Crystal record: Ba3SrCu2As2O2 (Pm)

This crystal was built from Ba2CuAsO (P21/m) by replacing 25% of the Ba by Sr in an ordered pattern.

Method
HSE06: hybrid DFT, gave the structure
r2SCAN: meta-GGA DFT, relaxed for itself
MACE-MPA-0: machine-learned potential, relaxed for itself

Computing times, on virtual CPUs of a shared AMD EPYC server
Method | k-points | One run
HSE06 | 3×4×2 | 1.8 min on 1 CPU
r2SCAN | 4×7×3 | 1.7 min on 1 CPU
r2SCAN+rVV10 | 4×7×3 | 58 s on 1 CPU
MACE-MPA-0 | n/a | under 1 s on 1 CPU
One run is the wall time to compute the 10-atom cell from scratch, at fixed geometry with those k-points, plus any analysis of its bands, orbitals and charges, which differs between methods. Semilocal runs correct the energies, forces and stresses of HSE06 for a coarse k-mesh, and a single run's time leaves them out.

The HSE06 k-mesh is coarse, which can put its gap about 0.05 eV off.

Structure
The crystal is monoclinic (Pm). Its primitive cell in POSCAR format:
Ba3SrCu2As2O2
1.0
6.9352 0 0.0228
0 4.1766 0
-2.7081 0 8.2293
O Cu As Sr Ba
2 2 2 1 3
Direct
0.8364 0.75 0.8363
0.1625 0.25 0.1777
0.5271 0.75 0.7439
0.4684 0.25 0.2543
0.6572 0.75 0.2972
0.335 0.25 0.692
0.2096 0.75 0.3838
0.8023 0.25 0.6128
0.2212 0.75 0.9664
0.7802 0.25 0.0356

Cu has 2 As at 2.43 to 2.44 and 1 O at 2.02 to 2.04 Å.

Properties
Band gap (eV): HSE06 gives 1.30, r2SCAN gives 0.74
Formation energy (eV/atom): HSE06 gives −1.502, r2SCAN gives −1.588, MACE-MPA-0 gives −1.439
Volume per atom (Å³): HSE06 gives 23.86, r2SCAN gives 23.79, MACE-MPA-0 gives 23.94
Bulk modulus (GPa): HSE06 gives 52, r2SCAN gives 54, MACE-MPA-0 gives 50
Harmonic-mean hole mass (m_e): r2SCAN gives 0.39
Shear modulus (GPa): HSE06 gives 30, r2SCAN gives 30, MACE-MPA-0 gives 28

In HSE06 the gap is nearly direct.

Stability
At 0 K, PBEsol in a DFT program finds no imaginary vibration at the zone centre. Its HSE06 energy of mixing from Ba2CuAsO and Sr2CuAsO in the P21/m structure is +15 meV/atom.